Sr6SiGeO2 (P4/mmm)

Sr6SiGeO2 was built from Ca3GeO (Pm-3m) by making a 1 + 1 superlattice of Ge and Si (001) planes, then replacing Ca by Sr.

Our DFT code relaxed the cell in PBEsol, with our DFT code's soft PAW datasets, plane waves to 420 eV, Gaussian smearing of 0.1 eV. A copy was also relaxed with the hybrid HSE06 (our DFT code), the machine-learned potential SevenNet-l3i5 and r2SCAN (VASP).

Computing times, on virtual CPUs of a shared AMD EPYC server
Method | k-points | One run
PBEsol (our DFT code) | 7×7×4 | 45 s on 1 CPU
r2SCAN (VASP) | 7×7×4 | not given
HSE06 (our DFT code) | 7×7×4 | 52 s on 8 CPUs
SevenNet-l3i5 | n/a | under 1 s on 1 CPU
One run is the wall time to compute the 10-atom cell from scratch, at fixed geometry with those k-points, plus any analysis of its bands, orbitals and charges, which differs between methods.

A machine-learned potential finds that this structure, once disturbed, distorts and gains at least 20 meV per atom.

The crystal is tetragonal (P4/mmm). Its primitive cell in extended XYZ format, in Å:
10
Lattice="4.992 0 0 0 4.992 0 0 0 9.9834" pbc="T T T"
O 2.496 2.496 2.493
O 2.496 2.496 7.49
Sr 0 2.496 2.488
Sr 0 2.496 7.495
Sr 2.496 0 2.488
Sr 2.496 0 7.495
Sr 2.496 2.496 0
Sr 2.496 2.496 4.992
Si 0 0 0
Ge 0 0 4.992

Band gap (eV): PBEsol gives 0.00, HSE06 gives 0.26
Formation energy (eV/atom): PBEsol gives −1.420, HSE06 gives −1.397, SevenNet-l3i5 gives −1.358, r2SCAN gives −1.541
Volume per atom (Å³): PBEsol gives 24.88, HSE06 gives 25.59, SevenNet-l3i5 gives 26.24, r2SCAN gives 25.71
Bulk modulus (GPa): PBEsol gives 52, HSE06 gives 51, SevenNet-l3i5 gives 39, r2SCAN gives 52
Shear modulus (GPa): PBEsol gives 41, HSE06 gives 42, SevenNet-l3i5 gives 23, r2SCAN gives 42
Debye temperature from elasticity (K): PBEsol gives 342, HSE06 gives 348, SevenNet-l3i5 gives 263, r2SCAN gives 349

It has no band gap in PBEsol.

At 0 K, PBEsol finds no imaginary vibration at the zone centre, though SevenNet-l3i5 finds it unstable, with imaginary vibration in a supercell of 40 atoms (down to 50i cm⁻¹).